Computed properties of Ag2GaBSe4 (I-4)

The starting structure is a calculated one from the Alexandria database (agm004786298).

PBEsol: plane-wave DFT (our DFT code), gave the structure
HSE06: hybrid DFT (VASP), at the PBEsol geometry
PET-OMAD-S+D3(BJ): machine-learned potential, relaxed for itself
r2SCAN: meta-GGA DFT (our DFT code), relaxed for itself

Computing times, on virtual CPUs of a shared Intel Xeon server
Method | k-points | One run
PBEsol (our DFT code) | 6×6×6 | 2.2 min on 1 CPU
r2SCAN (our DFT code) | 6×6×6 | 2.2 min on 1 CPU
HSE06 (VASP) | 3×3×3 | not given
HSE12s (our DFT code) | 3×3×3 | 2.9 min on 1 CPU
PET-OMAD-S+D3(BJ) | n/a | under 1 s on 1 CPU
One run is the wall time to compute the 8-atom cell from scratch, at fixed geometry with those k-points, plus any analysis of its bands, orbitals and charges, which differs between methods.

{"space_group": "I-4 (No. 82)", "abc_angstrom": [5.773, 5.773, 10.275], "angles": [90, 90, 90], "sites": [["B", "2c", 0, 0.5, 0.25], ["Ga", "2b", 0, 0, 0.5], ["Se", "8g", 0.1992, 0.2794, 0.3626], ["Ag", "2a", 0, 0, 0], ["Ag", "2d", 0.5, 0, 0.25]]}

Ga has 4 Se at 2.43 Å; Ag has 4 Se at 2.57 to 2.64 Å; B has 4 Se at 2.07 Å.

Property | Method and value
Band gap (eV) | PBEsol gives 0.81, HSE06 gives 1.99, r2SCAN gives 1.34
Formation energy (eV/atom) | PBEsol gives −0.237, PET-OMAD-S+D3(BJ) gives −0.186, r2SCAN gives −0.335
Volume per atom (Å³) | PBEsol gives 21.40, PET-OMAD-S+D3(BJ) gives 20.70, r2SCAN gives 21.96
Bulk modulus (GPa) | r2SCAN gives 67
Harmonic-mean electron mass (m_e) | r2SCAN gives 0.128
Long-wavelength refractive index | r2SCAN gives 2.82
Shear modulus (GPa) | r2SCAN gives 15

In PBEsol the gap is nearly direct; the valence edge is mainly Se p and Ag d; the conduction edge is mainly Ag s and Se s.

At 0 K, PBEsol finds a vibration that is very soft or unstable.